Al3Y3AgCuCd (P-6)

This crystal was built from Mg3Y3AgCuZn (P-6) by replacing Mg by Al, then replacing Zn by Cd.

How was it computed?
The geometry is from r2SCAN (VASP, 500 eV cutoff) under symmetry constraints. Values from PBEsol (Quantum ESPRESSO) and the machine-learned potential PET-MAD-S 1.6 follow a separate relaxation.

Computing times, on virtual CPUs of a shared Intel Xeon server
Method | k-points | One run
r2SCAN (VASP) | 5×5×7 | not given
r2SCAN (GPAW) | 5×5×7 | 1.8 min on 4 CPUs
PBEsol (Quantum ESPRESSO) | 5×5×7 | not given
PET-MAD-S 1.6 | n/a | under 1 s on 1 CPU
One run is the wall time to compute the 9-atom cell from scratch, at fixed geometry with those k-points, plus any analysis of its bands, orbitals and charges, which differs between methods.

The density of states is a broadened average over interpolated bands, and can be 20% or more from the value at the Fermi level itself.

What does the calculation predict?
Method | Formation energy (eV/atom) | Volume per atom (Å³) | Bulk modulus (GPa) | Density of states at E_F (states/eV per atom)
r2SCAN | −0.475 | 20.96 | n/a | 0.46
PBEsol | −0.457 | 20.34 | n/a | 0.51
PET-MAD-S 1.6 | −0.463 | 21.14 | 71 | n/a

It has no band gap in r2SCAN.

What is known of its stability?
At 0 K, PET-MAD-S 1.6 finds no imaginary vibration in a supercell of 18 atoms.

Where are the atoms?
data_Al3Y3AgCuCd
_symmetry_space_group_name_H-M 'P-6'
_symmetry_Int_Tables_number 174
_cell_length_a 7.252
_cell_length_b 7.252
_cell_length_c 4.143
_cell_angle_alpha 90
_cell_angle_beta 90
_cell_angle_gamma 120
loop_
_atom_site_label
_atom_site_fract_x
_atom_site_fract_y
_atom_site_fract_z
Al1 0.002 0.2258 0.5
Cu1 0 0 0
Cd1 0.6667 0.3333 0.5
Y1 0.0064 0.6036 0
Ag1 0.3333 0.6667 0.5